Relaxed structures: TaNb2Ru9

Biaxial strain was applied to TaNb2Ru9 in the (100) plane. Positive strain is tensile. Indices refer to the conventional cell of the ordered crystal (Cmmm). On the cubic axes of the simpler crystal in which Nb and Ta aren't told apart, (100) is of the type {110}. The atoms and the rest of the lattice relaxed, so that the only stress is the imposed one.

TaNb2Ru9 (Cmmm), relaxed in PBEsol (VASP):
{"group": "Cmmm", "cell": {"a": 5.445, "b": 16.337, "c": 3.854}, "sites": [["Nb", "4i", 0, 0.1665, 0], ["Ru", "2a", 0, 0, 0], ["Ru", "4f", 0.25, 0.25, 0.5], ["Ru", "4i", 0, 0.3332, 0], ["Ru", "8q", 0.2498, 0.4166, 0.5], ["Ta", "2b", 0, 0.5, 0]]}

TaNb2Ru9 (Cmmm), -0.8% biaxial strain in the (100) plane, relaxed in r2SCAN (VASP):
{"group": "Cmmm", "cell": {"a": 5.511, "b": 16.307, "c": 3.846}, "sites": [["Nb", "4i", 0, 0.1665, 0], ["Ru", "2a", 0, 0, 0], ["Ru", "4f", 0.25, 0.25, 0.5], ["Ru", "4i", 0, 0.3332, 0], ["Ru", "8q", 0.2496, 0.4167, 0.5], ["Ta", "2b", 0, 0.5, 0]]}

TaNb2Ru9 (Cmmm), -0.8% biaxial strain in the (100) plane, relaxed in PBEsol (VASP):
{"group": "Cmmm", "cell": {"a": 5.477, "b": 16.206, "c": 3.823}, "sites": [["Nb", "4i", 0, 0.1666, 0], ["Ru", "2a", 0, 0, 0], ["Ru", "4f", 0.25, 0.25, 0.5], ["Ru", "4i", 0, 0.3332, 0], ["Ru", "8q", 0.2499, 0.4166, 0.5], ["Ta", "2b", 0, 0.5, 0]]}

TaNb2Ru9 (Cmmm), +0.8% biaxial strain in the (100) plane, relaxed in r2SCAN (VASP):
{"group": "Cmmm", "cell": {"a": 5.448, "b": 16.57, "c": 3.908}, "sites": [["Nb", "4i", 0, 0.1665, 0], ["Ru", "2a", 0, 0, 0], ["Ru", "4f", 0.25, 0.25, 0.5], ["Ru", "4i", 0, 0.3332, 0], ["Ru", "8q", 0.2494, 0.4167, 0.5], ["Ta", "2b", 0, 0.5, 0]]}

TaNb2Ru9 (Cmmm), +0.8% biaxial strain in the (100) plane, relaxed in PBEsol (VASP):
{"group": "Cmmm", "cell": {"a": 5.415, "b": 16.468, "c": 3.885}, "sites": [["Nb", "4i", 0, 0.1665, 0], ["Ru", "2a", 0, 0, 0], ["Ru", "4f", 0.25, 0.25, 0.5], ["Ru", "4i", 0, 0.3332, 0], ["Ru", "8q", 0.2497, 0.4166, 0.5], ["Ta", "2b", 0, 0.5, 0]]}

TaNb2Ru9 (Cmmm), +1.6% biaxial strain in the (100) plane, relaxed in r2SCAN (VASP):
{"group": "Cmmm", "cell": {"a": 5.418, "b": 16.702, "c": 3.94}, "sites": [["Nb", "4i", 0, 0.1664, 0], ["Ru", "2a", 0, 0, 0], ["Ru", "4f", 0.25, 0.25, 0.5], ["Ru", "4i", 0, 0.3332, 0], ["Ru", "8q", 0.2493, 0.4168, 0.5], ["Ta", "2b", 0, 0.5, 0]]}

TaNb2Ru9 (Cmmm), +1.6% biaxial strain in the (100) plane, relaxed in PBEsol (VASP):
{"group": "Cmmm", "cell": {"a": 5.386, "b": 16.598, "c": 3.916}, "sites": [["Nb", "4i", 0, 0.1665, 0], ["Ru", "2a", 0, 0, 0], ["Ru", "4f", 0.25, 0.25, 0.5], ["Ru", "4i", 0, 0.3332, 0], ["Ru", "8q", 0.2496, 0.4167, 0.5], ["Ta", "2b", 0, 0.5, 0]]}

TaNb2Ru9 (Cmmm), +1.6% biaxial strain in the (100) plane, other dimensions held, relaxed in r2SCAN (VASP):
{"group": "Cmmm", "cell": {"a": 5.479, "b": 16.702, "c": 3.94}, "sites": [["Nb", "4i", 0, 0.1665, 0], ["Ru", "2a", 0, 0, 0], ["Ru", "4f", 0.25, 0.25, 0.5], ["Ru", "4i", 0, 0.3332, 0], ["Ru", "8q", 0.2493, 0.4168, 0.5], ["Ta", "2b", 0, 0.5, 0]]}

TaNb2Ru9 (Cmmm), +1.6% biaxial strain in the (100) plane, other dimensions held, relaxed in PBEsol (VASP):
{"group": "Cmmm", "cell": {"a": 5.445, "b": 16.598, "c": 3.916}, "sites": [["Nb", "4i", 0, 0.1665, 0], ["Ru", "2a", 0, 0, 0], ["Ru", "4f", 0.25, 0.25, 0.5], ["Ru", "4i", 0, 0.3332, 0], ["Ru", "8q", 0.2495, 0.4167, 0.5], ["Ta", "2b", 0, 0.5, 0]]}
